Relaxed structures: In5AlN6

In In5AlN6, one N atom in 18 (site 1 of 6) was replaced by C, Si or As. All runs used one cell of 36 atoms, in which the atoms and the lattice relaxed.

C substituting for N (site 1 of 6) in In5AlN6 (P3m1), 1 in 18, relaxed in r2SCAN (VASP):
{"group": "P31m", "cell": {"a": 6.011, "c": 17.041}, "sites": [["Al", "1a", 0, 0, 0.4964], ["Al", "2b", "1/3", "2/3", 0.4955], ["C", "1a", 0, 0, 0.7018], ["In", "1a", 0, 0, 0.1714], ["In", "1a", 0, 0, 0.8285], ["In", "2b", "1/3", "2/3", 0.172], ["In", "2b", "1/3", "2/3", 0.828], ["In", "3c", 0, 0.3325, 0.6541], ["In", "3c", 0, 0.3329, 0.3429], ["In", "3c", 0, 0.3342, 0.0006], ["N", "1a", 0, 0, 0.0444], ["N", "1a", 0, 0, 0.387], ["N", "2b", "1/3", "2/3", 0.0452], ["N", "2b", "1/3", "2/3", 0.386], ["N", "2b", "1/3", "2/3", 0.7002], ["N", "3c", 0, 0.3328, 0.2159], ["N", "3c", 0, 0.3354, 0.8739], ["N", "3c", 0, 0.3364, 0.5249]]}

C substituting for N (site 1 of 6) in In5AlN6 (P3m1), 1 in 18, relaxed in PBE (VASP):
{"group": "P31m", "cell": {"a": 6.063, "c": 17.19}, "sites": [["Al", "1a", 0, 0, 0.4966], ["Al", "2b", "1/3", "2/3", 0.4956], ["C", "1a", 0, 0, 0.7016], ["In", "1a", 0, 0, 0.1714], ["In", "1a", 0, 0, 0.828], ["In", "2b", "1/3", "2/3", 0.172], ["In", "2b", "1/3", "2/3", 0.828], ["In", "3c", 0, 0.3321, 0.6539], ["In", "3c", 0, 0.3329, 0.343], ["In", "3c", 0, 0.3341, 0.0005], ["N", "1a", 0, 0, 0.0444], ["N", "1a", 0, 0, 0.3872], ["N", "2b", "1/3", "2/3", 0.0452], ["N", "2b", "1/3", "2/3", 0.3862], ["N", "2b", "1/3", "2/3", 0.7002], ["N", "3c", 0, 0.3329, 0.216], ["N", "3c", 0, 0.335, 0.8738], ["N", "3c", 0, 0.3364, 0.5249]]}

Si substituting for N (site 1 of 6) in In5AlN6 (P3m1), 1 in 18, spin-polarized, relaxed in r2SCAN (VASP):
{"group": "P31m", "cell": {"a": 6.058, "c": 17.299}, "sites": [["Al", "1a", 0, 0, 0.4937], ["Al", "2b", "1/3", "2/3", 0.4884], ["In", "1a", 0, 0, 0.1696], ["In", "1a", 0, 0, 0.8512], ["In", "2b", "1/3", "2/3", 0.1743], ["In", "2b", "1/3", "2/3", 0.83], ["In", "3c", 0, 0.3305, 0.3403], ["In", "3c", 0, 0.3408, 0.0051], ["In", "3c", 0, 0.3678, 0.6459], ["N", "1a", 0, 0, 0.0435], ["N", "1a", 0, 0, 0.386], ["N", "2b", "1/3", "2/3", 0.0499], ["N", "2b", "1/3", "2/3", 0.3812], ["N", "2b", "1/3", "2/3", 0.701], ["N", "3c", 0, 0.3302, 0.2155], ["N", "3c", 0, 0.344, 0.5191], ["N", "3c", 0, 0.3463, 0.8801], ["Si", "1a", 0, 0, 0.7084]]}

Si substituting for N (site 1 of 6) in In5AlN6 (P3m1), 1 in 18, spin-polarized, relaxed in PBE (VASP):
{"group": "P31m", "cell": {"a": 6.112, "c": 17.465}, "sites": [["Al", "1a", 0, 0, 0.4937], ["Al", "2b", "1/3", "2/3", 0.4885], ["In", "1a", 0, 0, 0.17], ["In", "1a", 0, 0, 0.8508], ["In", "2b", "1/3", "2/3", 0.1742], ["In", "2b", "1/3", "2/3", 0.8303], ["In", "3c", 0, 0.3307, 0.3403], ["In", "3c", 0, 0.3403, 0.0053], ["In", "3c", 0, 0.3674, 0.6456], ["N", "1a", 0, 0, 0.0439], ["N", "1a", 0, 0, 0.3861], ["N", "2b", "1/3", "2/3", 0.0497], ["N", "2b", "1/3", "2/3", 0.3813], ["N", "2b", "1/3", "2/3", 0.7009], ["N", "3c", 0, 0.3305, 0.2155], ["N", "3c", 0, 0.3441, 0.519], ["N", "3c", 0, 0.3457, 0.88], ["Si", "1a", 0, 0, 0.7081]]}

As substituting for N (site 1 of 6) in In5AlN6 (P3m1), 1 in 18, relaxed in r2SCAN (VASP):
{"group": "P31m", "cell": {"a": 6.084, "c": 17.177}, "sites": [["Al", "1a", 0, 0, 0.4952], ["Al", "2b", "1/3", "2/3", 0.4893], ["As", "1a", 0, 0, 0.7033], ["In", "1a", 0, 0, 0.1699], ["In", "1a", 0, 0, 0.8507], ["In", "2b", "1/3", "2/3", 0.1745], ["In", "2b", "1/3", "2/3", 0.8294], ["In", "3c", 0, 0.3304, 0.3412], ["In", "3c", 0, 0.3404, 0.0048], ["In", "3c", 0, 0.3777, 0.6478], ["N", "1a", 0, 0, 0.0427], ["N", "1a", 0, 0, 0.3865], ["N", "2b", "1/3", "2/3", 0.0488], ["N", "2b", "1/3", "2/3", 0.3812], ["N", "2b", "1/3", "2/3", 0.7016], ["N", "3c", 0, 0.3303, 0.2151], ["N", "3c", 0, 0.3441, 0.52], ["N", "3c", 0, 0.3443, 0.8785]]}

As substituting for N (site 1 of 6) in In5AlN6 (P3m1), 1 in 18, relaxed in PBE (VASP):
{"group": "P31m", "cell": {"a": 6.138, "c": 17.347}, "sites": [["Al", "1a", 0, 0, 0.4952], ["Al", "2b", "1/3", "2/3", 0.4894], ["As", "1a", 0, 0, 0.7031], ["In", "1a", 0, 0, 0.1702], ["In", "1a", 0, 0, 0.8506], ["In", "2b", "1/3", "2/3", 0.1744], ["In", "2b", "1/3", "2/3", 0.8296], ["In", "3c", 0, 0.3306, 0.3411], ["In", "3c", 0, 0.3401, 0.0048], ["In", "3c", 0, 0.3782, 0.6474], ["N", "1a", 0, 0, 0.043], ["N", "1a", 0, 0, 0.3866], ["N", "2b", "1/3", "2/3", 0.0487], ["N", "2b", "1/3", "2/3", 0.3814], ["N", "2b", "1/3", "2/3", 0.7016], ["N", "3c", 0, 0.3306, 0.2152], ["N", "3c", 0, 0.344, 0.8785], ["N", "3c", 0, 0.3443, 0.5199]]}
